Relaxed structures: Ta2CrFe

In Ta2CrFe, a fraction x of the Cr atoms was replaced by V. Every composition used one cell of 16 atoms with 4 of these sites, and the atoms and the lattice relaxed.

Ta8VCr3Fe4 (P4/mmm), spin-polarized, relaxed in PBEsol (VASP):
{"group": "P4/mmm", "cell": {"a": 6.097, "c": 6.071}, "sites": [["Cr", "1b", 0, 0, 0.5], ["Cr", "2e", 0, 0.5, 0.5], ["Fe", "1c", 0.5, 0.5, 0], ["Fe", "1d", 0.5, 0.5, 0.5], ["Fe", "2f", 0, 0.5, 0], ["Ta", "8r", 0.2506, 0.2506, 0.2513], ["V", "1a", 0, 0, 0]]}

Ta4VCrFe2 (P4/mmm), spin-polarized, relaxed in PBEsol (VASP):
{"group": "P4/mmm", "cell": {"a": 6.097, "c": 6.117}, "sites": [["Cr", "1a", 0, 0, 0], ["Cr", "1b", 0, 0, 0.5], ["Fe", "1c", 0.5, 0.5, 0], ["Fe", "1d", 0.5, 0.5, 0.5], ["Fe", "2f", 0, 0.5, 0], ["Ta", "8r", 0.25, 0.25, 0.2483], ["V", "2e", 0, 0.5, 0.5]]}

Ta2VFe (Pm-3m), relaxed in PBEsol (VASP):
{"group": "Pm-3m", "cell": {"a": 6.135}, "sites": [["Fe", "1b", 0.5, 0.5, 0.5], ["Fe", "3c", 0, 0.5, 0.5], ["Ta", "8g", 0.2529, 0.2529, 0.2529], ["V", "1a", 0, 0, 0], ["V", "3d", 0, 0, 0.5]]}
